Relaxed structures: Pb2Sn2TeSSe2

Biaxial strain was applied to Pb2Sn2TeSSe2 in the (100) plane. Positive strain is tensile. The atoms and the rest of the lattice relaxed, so that the only stress is the imposed one.

Pb2Sn2TeSSe2 (P4/mmm), unstable to distortion according to a learned potential, relaxed in r2SCAN (our DFT code):
{"group": "P4/mmm", "cell": {"a": 4.357, "c": 36.865}, "sites": [["Pb", "2g", 0, 0, 0.0864], ["Pb", "2g", 0, 0, 0.2602], ["Pb", "2g", 0, 0, 0.4195], ["S", "1b", 0, 0, 0.5], ["S", "2g", 0, 0, 0.3387], ["Se", "2h", 0.5, 0.5, 0.0858], ["Se", "2h", 0.5, 0.5, 0.256], ["Se", "2h", 0.5, 0.5, 0.419], ["Sn", "1c", 0.5, 0.5, 0], ["Sn", "1d", 0.5, 0.5, 0.5], ["Sn", "2h", 0.5, 0.5, 0.1694], ["Sn", "2h", 0.5, 0.5, 0.3372], ["Te", "1a", 0, 0, 0], ["Te", "2g", 0, 0, 0.1726]]}

Pb2Sn2TeSSe2 (P4/mmm), unstable to distortion according to a learned potential, relaxed in PBEsol (our DFT code):
{"group": "P4/mmm", "cell": {"a": 4.301, "c": 36.395}, "sites": [["Pb", "2g", 0, 0, 0.0863], ["Pb", "2g", 0, 0, 0.2599], ["Pb", "2g", 0, 0, 0.4194], ["S", "1b", 0, 0, 0.5], ["S", "2g", 0, 0, 0.3387], ["Se", "2h", 0.5, 0.5, 0.0855], ["Se", "2h", 0.5, 0.5, 0.255], ["Se", "2h", 0.5, 0.5, 0.4187], ["Sn", "1c", 0.5, 0.5, 0], ["Sn", "1d", 0.5, 0.5, 0.5], ["Sn", "2h", 0.5, 0.5, 0.1693], ["Sn", "2h", 0.5, 0.5, 0.3369], ["Te", "1a", 0, 0, 0], ["Te", "2g", 0, 0, 0.1727]]}

Pb2Sn2TeSSe2 (P4/mmm), unstable to distortion according to a learned potential, relaxed in r2SCAN+rVV10 (our DFT code):
{"group": "P4/mmm", "cell": {"a": 4.33, "c": 36.635}, "sites": [["Pb", "2g", 0, 0, 0.0863], ["Pb", "2g", 0, 0, 0.2598], ["Pb", "2g", 0, 0, 0.4194], ["S", "1b", 0, 0, 0.5], ["S", "2g", 0, 0, 0.3387], ["Se", "2h", 0.5, 0.5, 0.0856], ["Se", "2h", 0.5, 0.5, 0.2552], ["Se", "2h", 0.5, 0.5, 0.4187], ["Sn", "1c", 0.5, 0.5, 0], ["Sn", "1d", 0.5, 0.5, 0.5], ["Sn", "2h", 0.5, 0.5, 0.1695], ["Sn", "2h", 0.5, 0.5, 0.337], ["Te", "1a", 0, 0, 0], ["Te", "2g", 0, 0, 0.1725]]}

Pb2Sn2TeSSe2 (P4/mmm), unstable to distortion according to a learned potential, relaxed in LDA (CP2K):
{"group": "P4/mmm", "cell": {"a": 4.251, "c": 35.957}, "sites": [["Pb", "2g", 0, 0, 0.0862], ["Pb", "2g", 0, 0, 0.2598], ["Pb", "2g", 0, 0, 0.4193], ["S", "1b", 0, 0, 0.5], ["S", "2g", 0, 0, 0.3385], ["Se", "2h", 0.5, 0.5, 0.0856], ["Se", "2h", 0.5, 0.5, 0.2549], ["Se", "2h", 0.5, 0.5, 0.4187], ["Sn", "1c", 0.5, 0.5, 0], ["Sn", "1d", 0.5, 0.5, 0.5], ["Sn", "2h", 0.5, 0.5, 0.1693], ["Sn", "2h", 0.5, 0.5, 0.3369], ["Te", "1a", 0, 0, 0], ["Te", "2g", 0, 0, 0.1726]]}

Pb2Sn2TeSSe2 (P4/mmm), -0.75% biaxial strain in the (100) plane, relaxed in r2SCAN (our DFT code):
{"group": "Pmmm", "cell": {"a": 4.324, "b": 4.38, "c": 36.589}, "sites": [["Pb", "2q", 0, 0, 0.0806], ["Pb", "2q", 0, 0, 0.24], ["Pb", "2q", 0, 0, 0.4137], ["S", "1a", 0, 0, 0], ["S", "2q", 0, 0, 0.1612], ["Se", "2t", 0.5, 0.5, 0.0812], ["Se", "2t", 0.5, 0.5, 0.2445], ["Se", "2t", 0.5, 0.5, 0.4144], ["Sn", "1f", 0.5, 0.5, 0], ["Sn", "1h", 0.5, 0.5, 0.5], ["Sn", "2t", 0.5, 0.5, 0.1629], ["Sn", "2t", 0.5, 0.5, 0.3303], ["Te", "1c", 0, 0, 0.5], ["Te", "2q", 0, 0, 0.3274]]}

Pb2Sn2TeSSe2 (P4/mmm), -0.75% biaxial strain in the (100) plane, relaxed in PBEsol (our DFT code):
{"group": "Pmmm", "cell": {"a": 4.269, "b": 4.325, "c": 36.122}, "sites": [["Pb", "2q", 0, 0, 0.0807], ["Pb", "2q", 0, 0, 0.2402], ["Pb", "2q", 0, 0, 0.4138], ["S", "1a", 0, 0, 0], ["S", "2q", 0, 0, 0.1613], ["Se", "2t", 0.5, 0.5, 0.0814], ["Se", "2t", 0.5, 0.5, 0.2453], ["Se", "2t", 0.5, 0.5, 0.4146], ["Sn", "1f", 0.5, 0.5, 0], ["Sn", "1h", 0.5, 0.5, 0.5], ["Sn", "2t", 0.5, 0.5, 0.1631], ["Sn", "2t", 0.5, 0.5, 0.3305], ["Te", "1c", 0, 0, 0.5], ["Te", "2q", 0, 0, 0.3273]]}

Pb2Sn2TeSSe2 (P4/mmm), -0.75% biaxial strain in the (100) plane, relaxed in r2SCAN+rVV10 (our DFT code):
{"group": "Pmmm", "cell": {"a": 4.298, "b": 4.354, "c": 36.358}, "sites": [["Pb", "2q", 0, 0, 0.0807], ["Pb", "2q", 0, 0, 0.2403], ["Pb", "2q", 0, 0, 0.4138], ["S", "1a", 0, 0, 0], ["S", "2q", 0, 0, 0.1613], ["Se", "2t", 0.5, 0.5, 0.0814], ["Se", "2t", 0.5, 0.5, 0.2451], ["Se", "2t", 0.5, 0.5, 0.4146], ["Sn", "1f", 0.5, 0.5, 0], ["Sn", "1h", 0.5, 0.5, 0.5], ["Sn", "2t", 0.5, 0.5, 0.163], ["Sn", "2t", 0.5, 0.5, 0.3304], ["Te", "1c", 0, 0, 0.5], ["Te", "2q", 0, 0, 0.3275]]}

Pb2Sn2TeSSe2 (P4/mmm), -0.75% biaxial strain in the (100) plane, relaxed in LDA (CP2K):
{"group": "Pmmm", "cell": {"a": 4.219, "b": 4.274, "c": 35.691}, "sites": [["Pb", "2q", 0, 0, 0.0807], ["Pb", "2q", 0, 0, 0.2403], ["Pb", "2q", 0, 0, 0.4138], ["S", "1a", 0, 0, 0], ["S", "2q", 0, 0, 0.1614], ["Se", "2t", 0.5, 0.5, 0.0814], ["Se", "2t", 0.5, 0.5, 0.2454], ["Se", "2t", 0.5, 0.5, 0.4146], ["Sn", "1f", 0.5, 0.5, 0], ["Sn", "1h", 0.5, 0.5, 0.5], ["Sn", "2t", 0.5, 0.5, 0.1631], ["Sn", "2t", 0.5, 0.5, 0.3306], ["Te", "1c", 0, 0, 0.5], ["Te", "2q", 0, 0, 0.3275]]}

Pb2Sn2TeSSe2 (P4/mmm), +0.75% biaxial strain in the (100) plane, relaxed in r2SCAN (our DFT code):
{"group": "Pmmm", "cell": {"a": 4.335, "b": 4.389, "c": 37.142}, "sites": [["Pb", "2q", 0, 0, 0.0866], ["Pb", "2q", 0, 0, 0.2608], ["Pb", "2q", 0, 0, 0.4198], ["S", "1c", 0, 0, 0.5], ["S", "2q", 0, 0, 0.3385], ["Se", "2t", 0.5, 0.5, 0.0861], ["Se", "2t", 0.5, 0.5, 0.2569], ["Se", "2t", 0.5, 0.5, 0.4193], ["Sn", "1f", 0.5, 0.5, 0], ["Sn", "1h", 0.5, 0.5, 0.5], ["Sn", "2t", 0.5, 0.5, 0.1685], ["Sn", "2t", 0.5, 0.5, 0.337], ["Te", "1a", 0, 0, 0], ["Te", "2q", 0, 0, 0.1724]]}

Pb2Sn2TeSSe2 (P4/mmm), +0.75% biaxial strain in the (100) plane, relaxed in PBEsol (our DFT code):
{"group": "Pmmm", "cell": {"a": 4.277, "b": 4.333, "c": 36.668}, "sites": [["Pb", "2q", 0, 0, 0.0863], ["Pb", "2q", 0, 0, 0.2601], ["Pb", "2q", 0, 0, 0.4194], ["S", "1c", 0, 0, 0.5], ["S", "2q", 0, 0, 0.3386], ["Se", "2t", 0.5, 0.5, 0.0857], ["Se", "2t", 0.5, 0.5, 0.2554], ["Se", "2t", 0.5, 0.5, 0.4188], ["Sn", "1f", 0.5, 0.5, 0], ["Sn", "1h", 0.5, 0.5, 0.5], ["Sn", "2t", 0.5, 0.5, 0.169], ["Sn", "2t", 0.5, 0.5, 0.337], ["Te", "1a", 0, 0, 0], ["Te", "2q", 0, 0, 0.1727]]}

Pb2Sn2TeSSe2 (P4/mmm), +0.75% biaxial strain in the (100) plane, relaxed in r2SCAN+rVV10 (our DFT code):
{"group": "Pmmm", "cell": {"a": 4.307, "b": 4.363, "c": 36.908}, "sites": [["Pb", "2q", 0, 0, 0.0863], ["Pb", "2q", 0, 0, 0.2601], ["Pb", "2q", 0, 0, 0.4195], ["S", "1c", 0, 0, 0.5], ["S", "2q", 0, 0, 0.3386], ["Se", "2t", 0.5, 0.5, 0.0857], ["Se", "2t", 0.5, 0.5, 0.2558], ["Se", "2t", 0.5, 0.5, 0.4189], ["Sn", "1f", 0.5, 0.5, 0], ["Sn", "1h", 0.5, 0.5, 0.5], ["Sn", "2t", 0.5, 0.5, 0.1691], ["Sn", "2t", 0.5, 0.5, 0.337], ["Te", "1a", 0, 0, 0], ["Te", "2q", 0, 0, 0.1725]]}

Pb2Sn2TeSSe2 (P4/mmm), +0.75% biaxial strain in the (100) plane, relaxed in LDA (CP2K):
{"group": "Pmmm", "cell": {"a": 4.228, "b": 4.283, "c": 36.23}, "sites": [["Pb", "2q", 0, 0, 0.0863], ["Pb", "2q", 0, 0, 0.26], ["Pb", "2q", 0, 0, 0.4194], ["S", "1c", 0, 0, 0.5], ["S", "2q", 0, 0, 0.3385], ["Se", "2t", 0.5, 0.5, 0.0857], ["Se", "2t", 0.5, 0.5, 0.2553], ["Se", "2t", 0.5, 0.5, 0.4188], ["Sn", "1f", 0.5, 0.5, 0], ["Sn", "1h", 0.5, 0.5, 0.5], ["Sn", "2t", 0.5, 0.5, 0.1689], ["Sn", "2t", 0.5, 0.5, 0.337], ["Te", "1a", 0, 0, 0], ["Te", "2q", 0, 0, 0.1727]]}

Pb2Sn2TeSSe2 (P4/mmm), +1.5% biaxial strain in the (100) plane, relaxed in r2SCAN (our DFT code) (doubtful):
{"group": "Pmmm", "cell": {"a": 4.313, "b": 4.422, "c": 37.419}, "sites": [["Pb", "2q", 0, 0, 0.0868], ["Pb", "2q", 0, 0, 0.2618], ["Pb", "2q", 0, 0, 0.4204], ["S", "1c", 0, 0, 0.5], ["S", "2q", 0, 0, 0.3383], ["Se", "2t", 0.5, 0.5, 0.0864], ["Se", "2t", 0.5, 0.5, 0.2583], ["Se", "2t", 0.5, 0.5, 0.4199], ["Sn", "1f", 0.5, 0.5, 0], ["Sn", "1h", 0.5, 0.5, 0.5], ["Sn", "2t", 0.5, 0.5, 0.167], ["Sn", "2t", 0.5, 0.5, 0.337], ["Te", "1a", 0, 0, 0], ["Te", "2q", 0, 0, 0.1722]]}

Pb2Sn2TeSSe2 (P4/mmm), +1.5% biaxial strain in the (100) plane, relaxed in PBEsol (our DFT code):
{"group": "Pmmm", "cell": {"a": 4.253, "b": 4.366, "c": 36.941}, "sites": [["Pb", "2q", 0, 0, 0.0864], ["Pb", "2q", 0, 0, 0.2605], ["Pb", "2q", 0, 0, 0.4196], ["S", "1c", 0, 0, 0.5], ["S", "2q", 0, 0, 0.3386], ["Se", "2t", 0.5, 0.5, 0.086], ["Se", "2t", 0.5, 0.5, 0.256], ["Se", "2t", 0.5, 0.5, 0.419], ["Sn", "1f", 0.5, 0.5, 0], ["Sn", "1h", 0.5, 0.5, 0.5], ["Sn", "2t", 0.5, 0.5, 0.1684], ["Sn", "2t", 0.5, 0.5, 0.337], ["Te", "1a", 0, 0, 0], ["Te", "2q", 0, 0, 0.1728]]}

Pb2Sn2TeSSe2 (P4/mmm), +1.5% biaxial strain in the (100) plane, relaxed in r2SCAN+rVV10 (our DFT code):
{"group": "Pmmm", "cell": {"a": 4.284, "b": 4.396, "c": 37.183}, "sites": [["Pb", "2q", 0, 0, 0.0865], ["Pb", "2q", 0, 0, 0.2607], ["Pb", "2q", 0, 0, 0.4197], ["S", "1c", 0, 0, 0.5], ["S", "2q", 0, 0, 0.3385], ["Se", "2t", 0.5, 0.5, 0.086], ["Se", "2t", 0.5, 0.5, 0.2566], ["Se", "2t", 0.5, 0.5, 0.4192], ["Sn", "1f", 0.5, 0.5, 0], ["Sn", "1h", 0.5, 0.5, 0.5], ["Sn", "2t", 0.5, 0.5, 0.1683], ["Sn", "2t", 0.5, 0.5, 0.337], ["Te", "1a", 0, 0, 0], ["Te", "2q", 0, 0, 0.1725]]}

Pb2Sn2TeSSe2 (P4/mmm), +1.5% biaxial strain in the (100) plane, relaxed in LDA (CP2K):
{"group": "Pmmm", "cell": {"a": 4.204, "b": 4.315, "c": 36.5}, "sites": [["Pb", "2q", 0, 0, 0.0864], ["Pb", "2q", 0, 0, 0.2604], ["Pb", "2q", 0, 0, 0.4196], ["S", "1c", 0, 0, 0.5], ["S", "2q", 0, 0, 0.3385], ["Se", "2t", 0.5, 0.5, 0.086], ["Se", "2t", 0.5, 0.5, 0.2558], ["Se", "2t", 0.5, 0.5, 0.419], ["Sn", "1f", 0.5, 0.5, 0], ["Sn", "1h", 0.5, 0.5, 0.5], ["Sn", "2t", 0.5, 0.5, 0.1684], ["Sn", "2t", 0.5, 0.5, 0.337], ["Te", "1a", 0, 0, 0], ["Te", "2q", 0, 0, 0.1727]]}

Pb2Sn2TeSSe2 (P4/mmm), +1.5% biaxial strain in the (100) plane, other dimensions held, relaxed in r2SCAN (our DFT code):
{"group": "Pmmm", "cell": {"a": 4.356, "b": 4.422, "c": 37.419}, "sites": [["Pb", "2q", 0, 0, 0.0869], ["Pb", "2q", 0, 0, 0.2619], ["Pb", "2q", 0, 0, 0.4205], ["S", "1c", 0, 0, 0.5], ["S", "2q", 0, 0, 0.3383], ["Se", "2t", 0.5, 0.5, 0.0863], ["Se", "2t", 0.5, 0.5, 0.2585], ["Se", "2t", 0.5, 0.5, 0.42], ["Sn", "1f", 0.5, 0.5, 0], ["Sn", "1h", 0.5, 0.5, 0.5], ["Sn", "2t", 0.5, 0.5, 0.1669], ["Sn", "2t", 0.5, 0.5, 0.337], ["Te", "1a", 0, 0, 0], ["Te", "2q", 0, 0, 0.172]]}

Pb2Sn2TeSSe2 (P4/mmm), +1.5% biaxial strain in the (100) plane, other dimensions held, relaxed in PBEsol (our DFT code):
{"group": "Pmmm", "cell": {"a": 4.301, "b": 4.366, "c": 36.941}, "sites": [["Pb", "2q", 0, 0, 0.0865], ["Pb", "2q", 0, 0, 0.2605], ["Pb", "2q", 0, 0, 0.4196], ["S", "1c", 0, 0, 0.5], ["S", "2q", 0, 0, 0.3386], ["Se", "2t", 0.5, 0.5, 0.0859], ["Se", "2t", 0.5, 0.5, 0.2561], ["Se", "2t", 0.5, 0.5, 0.419], ["Sn", "1f", 0.5, 0.5, 0], ["Sn", "1h", 0.5, 0.5, 0.5], ["Sn", "2t", 0.5, 0.5, 0.1688], ["Sn", "2t", 0.5, 0.5, 0.337], ["Te", "1a", 0, 0, 0], ["Te", "2q", 0, 0, 0.1727]]}

Pb2Sn2TeSSe2 (P4/mmm), +1.5% biaxial strain in the (100) plane, other dimensions held, relaxed in r2SCAN+rVV10 (our DFT code):
{"group": "Pmmm", "cell": {"a": 4.331, "b": 4.396, "c": 37.183}, "sites": [["Pb", "2q", 0, 0, 0.0865], ["Pb", "2q", 0, 0, 0.2607], ["Pb", "2q", 0, 0, 0.4198], ["S", "1c", 0, 0, 0.5], ["S", "2q", 0, 0, 0.3385], ["Se", "2t", 0.5, 0.5, 0.086], ["Se", "2t", 0.5, 0.5, 0.2568], ["Se", "2t", 0.5, 0.5, 0.4192], ["Sn", "1f", 0.5, 0.5, 0], ["Sn", "1h", 0.5, 0.5, 0.5], ["Sn", "2t", 0.5, 0.5, 0.1685], ["Sn", "2t", 0.5, 0.5, 0.337], ["Te", "1a", 0, 0, 0], ["Te", "2q", 0, 0, 0.1724]]}

Pb2Sn2TeSSe2 (P4/mmm), +1.5% biaxial strain in the (100) plane, other dimensions held, relaxed in LDA (CP2K):
{"group": "Pmmm", "cell": {"a": 4.251, "b": 4.315, "c": 36.5}, "sites": [["Pb", "2q", 0, 0, 0.0864], ["Pb", "2q", 0, 0, 0.2604], ["Pb", "2q", 0, 0, 0.4196], ["S", "1c", 0, 0, 0.5], ["S", "2q", 0, 0, 0.3385], ["Se", "2t", 0.5, 0.5, 0.0859], ["Se", "2t", 0.5, 0.5, 0.2559], ["Se", "2t", 0.5, 0.5, 0.419], ["Sn", "1f", 0.5, 0.5, 0], ["Sn", "1h", 0.5, 0.5, 0.5], ["Sn", "2t", 0.5, 0.5, 0.1687], ["Sn", "2t", 0.5, 0.5, 0.337], ["Te", "1a", 0, 0, 0], ["Te", "2q", 0, 0, 0.1727]]}
